Relaxed structures: Sc6InN7

In Sc6InN7, every In atom was replaced by Al, Ga or Y. Each began in the structure of Sc6InN7, and the atoms and the lattice relaxed within its symmetry.

Sc6InN7 (R-3m), relaxed in LDA (CP2K):
{"group": "R-3m", "cell": {"a": 3.162, "c": 53.852}, "sites": [["In", "3a", 0, 0, 0], ["N", "3b", 0, 0, 0.5], ["N", "6c", 0, 0, 0.072], ["N", "6c", 0, 0, 0.214], ["N", "6c", 0, 0, 0.3588], ["Sc", "6c", 0, 0, 0.143], ["Sc", "6c", 0, 0, 0.2851], ["Sc", "6c", 0, 0, 0.429]]}

Sc6AlN7 (R-3m), relaxed in LDA (CP2K):
{"group": "R-3m", "cell": {"a": 3.098, "c": 52.946}, "sites": [["Al", "3a", 0, 0, 0], ["N", "3b", 0, 0, 0.5], ["N", "6c", 0, 0, 0.0695], ["N", "6c", 0, 0, 0.2152], ["N", "6c", 0, 0, 0.3543], ["Sc", "6c", 0, 0, 0.1424], ["Sc", "6c", 0, 0, 0.2882], ["Sc", "6c", 0, 0, 0.4272]]}

Sc6GaN7 (R-3m), relaxed in LDA (CP2K):
{"group": "R-3m", "cell": {"a": 3.121, "c": 52.992}, "sites": [["Ga", "3a", 0, 0, 0], ["N", "3b", 0, 0, 0.5], ["N", "6c", 0, 0, 0.0699], ["N", "6c", 0, 0, 0.215], ["N", "6c", 0, 0, 0.3554], ["Sc", "6c", 0, 0, 0.1425], ["Sc", "6c", 0, 0, 0.2877], ["Sc", "6c", 0, 0, 0.4274]]}

Sc6YN7 (R-3m), relaxed in PBE (Quantum ESPRESSO):
{"group": "R-3m", "cell": {"a": 3.232, "c": 55.408}, "sites": [["N", "3b", 0, 0, 0.5], ["N", "6c", 0, 0, 0.0732], ["N", "6c", 0, 0, 0.2134], ["N", "6c", 0, 0, 0.3597], ["Sc", "6c", 0, 0, 0.1433], ["Sc", "6c", 0, 0, 0.2835], ["Sc", "6c", 0, 0, 0.4299], ["Y", "3a", 0, 0, 0]]}

Sc6YN7 (R-3m), relaxed in LDA (CP2K):
{"group": "R-3m", "cell": {"a": 3.173, "c": 54.426}, "sites": [["N", "3b", 0, 0, 0.5], ["N", "6c", 0, 0, 0.0732], ["N", "6c", 0, 0, 0.2134], ["N", "6c", 0, 0, 0.3599], ["Sc", "6c", 0, 0, 0.1433], ["Sc", "6c", 0, 0, 0.2835], ["Sc", "6c", 0, 0, 0.4299], ["Y", "3a", 0, 0, 0]]}

Sc6GaN7 (R-3m), held on the lattice of Sc6InN7, relaxed in PBE (Quantum ESPRESSO):
{"group": "R-3m", "cell": {"a": 3.215, "c": 54.846}, "sites": [["Ga", "3a", 0, 0, 0], ["N", "3b", 0, 0, 0.5], ["N", "6c", 0, 0, 0.0701], ["N", "6c", 0, 0, 0.215], ["N", "6c", 0, 0, 0.3556], ["Sc", "6c", 0, 0, 0.1425], ["Sc", "6c", 0, 0, 0.2875], ["Sc", "6c", 0, 0, 0.4275]]}

Sc6GaN7 (R-3m), held on the lattice of Sc6InN7, relaxed in LDA (CP2K):
{"group": "R-3m", "cell": {"a": 3.162, "c": 53.853}, "sites": [["Ga", "3a", 0, 0, 0], ["N", "3b", 0, 0, 0.5], ["N", "6c", 0, 0, 0.07], ["N", "6c", 0, 0, 0.215], ["N", "6c", 0, 0, 0.3555], ["Sc", "6c", 0, 0, 0.1425], ["Sc", "6c", 0, 0, 0.2876], ["Sc", "6c", 0, 0, 0.4275]]}
